Relaxed structures: MgHg3S4

In MgHg3S4, every Mg atom was replaced by Be, Cd or Sn. Each began in the structure of MgHg3S4, and the atoms and the lattice relaxed within its symmetry.

MgHg3S4 (P-43m), relaxed in TM (VASP):
{"group": "P-43m", "cell": {"a": 5.845}, "sites": [["Hg", "3c", 0, 0.5, 0.5], ["Mg", "1a", 0, 0, 0], ["S", "4e", 0.2412, 0.2412, 0.2412]]}

MgHg3S4 (P-43m), relaxed in rSCAN (VASP):
{"group": "P-43m", "cell": {"a": 5.859}, "sites": [["Hg", "3c", 0, 0.5, 0.5], ["Mg", "1a", 0, 0, 0], ["S", "4e", 0.2415, 0.2415, 0.2415]]}

MgHg3S4 (P-43m), relaxed in HSE12 (VASP):
{"group": "P-43m", "cell": {"a": 5.848}, "sites": [["Hg", "3c", 0, 0.5, 0.5], ["Mg", "1a", 0, 0, 0], ["S", "4e", 0.2426, 0.2426, 0.2426]]}

MgHg3S4 (P-43m), relaxed in LDA (SIESTA):
{"group": "P-43m", "cell": {"a": 5.8}, "sites": [["Hg", "3c", 0, 0.5, 0.5], ["Mg", "1a", 0, 0, 0], ["S", "4e", 0.2436, 0.2436, 0.2436]]}

BeHg3S4 (P-43m), relaxed in TM (VASP):
{"group": "P-43m", "cell": {"a": 5.629}, "sites": [["Be", "1a", 0, 0, 0], ["Hg", "3c", 0, 0.5, 0.5], ["S", "4e", 0.2175, 0.2175, 0.2175]]}

BeHg3S4 (P-43m), relaxed in HSE12 (VASP):
{"group": "P-43m", "cell": {"a": 5.634}, "sites": [["Be", "1a", 0, 0, 0], ["Hg", "3c", 0, 0.5, 0.5], ["S", "4e", 0.2196, 0.2196, 0.2196]]}

CdHg3S4 (P-43m), relaxed in rSCAN (VASP):
{"group": "P-43m", "cell": {"a": 5.921}, "sites": [["Cd", "1a", 0, 0, 0], ["Hg", "3c", 0, 0.5, 0.5], ["S", "4e", 0.2483, 0.2483, 0.2483]]}

CdHg3S4 (P-43m), relaxed in HSE12 (VASP):
{"group": "P-43m", "cell": {"a": 5.908}, "sites": [["Cd", "1a", 0, 0, 0], ["Hg", "3c", 0, 0.5, 0.5], ["S", "4e", 0.2492, 0.2492, 0.2492]]}

SnHg3S4 (P-43m), relaxed in TM (VASP):
{"group": "P-43m", "cell": {"a": 6.044}, "sites": [["Hg", "3c", 0, 0.5, 0.5], ["S", "4e", 0.2609, 0.2609, 0.2609], ["Sn", "1a", 0, 0, 0]]}

SnHg3S4 (P-43m), relaxed in rSCAN (VASP):
{"group": "P-43m", "cell": {"a": 6.063}, "sites": [["Hg", "3c", 0, 0.5, 0.5], ["S", "4e", 0.2607, 0.2607, 0.2607], ["Sn", "1a", 0, 0, 0]]}

SnHg3S4 (P-43m), relaxed in HSE12 (VASP):
{"group": "P-43m", "cell": {"a": 6.052}, "sites": [["Hg", "3c", 0, 0.5, 0.5], ["S", "4e", 0.2627, 0.2627, 0.2627], ["Sn", "1a", 0, 0, 0]]}

SnHg3S4 (P-43m), relaxed in LDA (SIESTA):
{"group": "P-43m", "cell": {"a": 5.988}, "sites": [["Hg", "3c", 0, 0.5, 0.5], ["S", "4e", 0.2621, 0.2621, 0.2621], ["Sn", "1a", 0, 0, 0]]}

CdHg3S4 (P-43m), held on the lattice of MgHg3S4, relaxed in TM (VASP):
{"group": "P-43m", "cell": {"a": 5.845}, "sites": [["Cd", "1a", 0, 0, 0], ["Hg", "3c", 0, 0.5, 0.5], ["S", "4e", 0.2483, 0.2483, 0.2483]]}

CdHg3S4 (P-43m), held on the lattice of MgHg3S4, relaxed in rSCAN (VASP):
{"group": "P-43m", "cell": {"a": 5.859}, "sites": [["Cd", "1a", 0, 0, 0], ["Hg", "3c", 0, 0.5, 0.5], ["S", "4e", 0.2483, 0.2483, 0.2483]]}

CdHg3S4 (P-43m), held on the lattice of MgHg3S4, relaxed in HSE12 (VASP):
{"group": "P-43m", "cell": {"a": 5.848}, "sites": [["Cd", "1a", 0, 0, 0], ["Hg", "3c", 0, 0.5, 0.5], ["S", "4e", 0.2491, 0.2491, 0.2491]]}
